Relaxed structures: RhNi3Cu4

In RhNi3Cu4 at 15 GPa, every Rh atom was replaced by Fe, Co or Ir. Each began in the structure of RhNi3Cu4, and the atoms and the lattice relaxed at 15 GPa within its symmetry.

RhNi3Cu4 (I4/mmm), at 15 GPa, spin-polarized, relaxed in PBEsol:
{"group": "I4/mmm", "cell": {"a": 3.466, "c": 14.103}, "sites": [["Cu", "8g", 0, 0.5, 0.1295], ["Ni", "2b", 0, 0, 0.5], ["Ni", "4e", 0, 0, 0.25], ["Rh", "2a", 0, 0, 0]]}

FeNi3Cu4 (I4/mmm), at 15 GPa, spin-polarized, relaxed in PBEsol:
{"group": "I4/mmm", "cell": {"a": 3.415, "c": 14.067}, "sites": [["Cu", "8g", 0, 0.5, 0.1266], ["Fe", "2a", 0, 0, 0], ["Ni", "2b", 0, 0, 0.5], ["Ni", "4e", 0, 0, 0.2505]]}

CoNi3Cu4 (I4/mmm), at 15 GPa, spin-polarized, relaxed in PBEsol:
{"group": "I4/mmm", "cell": {"a": 3.415, "c": 13.928}, "sites": [["Co", "2a", 0, 0, 0], ["Cu", "8g", 0, 0.5, 0.1256], ["Ni", "2b", 0, 0, 0.5], ["Ni", "4e", 0, 0, 0.2499]]}

IrNi3Cu4 (I4/mmm), at 15 GPa, spin-polarized, relaxed in PBEsol:
{"group": "I4/mmm", "cell": {"a": 3.493, "c": 14.014}, "sites": [["Cu", "8g", 0, 0.5, 0.1301], ["Ir", "2a", 0, 0, 0], ["Ni", "2b", 0, 0, 0.5], ["Ni", "4e", 0, 0, 0.2496]]}
